Trigonal Hf3Sn2Se6Te4 from first principles

This crystal was built from Hf3Ti2Se6Te4 (P3m1; itself made from HfSe2 by substitution) by replacing Ti by Sn.

GPAW relaxed the cell in PBE+D3(BJ), with GPAW's PBE PAW data sets, plane waves to 550 eV, Gaussian smearing of 0.1 eV, D3(BJ) dispersion.

Computing times, on virtual CPUs of a shared server
Method | k-points | One run
PBE+D3(BJ) (GPAW) | 10×10×1 | 3.7 min on 8 CPUs
SCAN (VASP) | 10×10×1 | not given
One run is the wall time to compute the 15-atom cell from scratch, at fixed geometry with those k-points, plus any analysis of its bands, orbitals and charges, which differs between methods.

The density of states is a broadened average over interpolated bands, and can be 20% or more from the value at the Fermi level itself.

data_Hf3Sn2Se6Te4
_symmetry_space_group_name_H-M 'P3m1'
_symmetry_Int_Tables_number 156
_cell_length_a 3.83
_cell_length_b 3.83
_cell_length_c 31.826
_cell_angle_alpha 90
_cell_angle_beta 90
_cell_angle_gamma 120
loop_
_atom_site_label
_atom_site_fract_x
_atom_site_fract_y
_atom_site_fract_z
Sn1 0 0 0.2058
Sn2 0 0 0.5982
Se1 0.3333 0.6667 0.0493
Se2 0.6667 0.3333 0.3463
Se3 0.3333 0.6667 0.2557
Se4 0.3333 0.6667 0.4433
Se5 0.6667 0.3333 0.7528
Se6 0.6667 0.3333 0.9524
Te1 0.6667 0.3333 0.1462
Te2 0.6667 0.3333 0.5393
Te3 0.3333 0.6667 0.6572
Te4 0.3333 0.6667 0.8581
Hf1 0 0 0.0009
Hf2 0 0 0.3946
Hf3 0 0 0.8

Method | Formation energy (eV/atom) | Volume per atom (Å³) | Density of states within 0.4 eV of E_F (states/eV per atom)
PBE+D3(BJ) | −0.785 | 26.95 | 0.30

It has no band gap in PBE+D3(BJ), and the states at the Fermi level are mainly Te p and Hf d.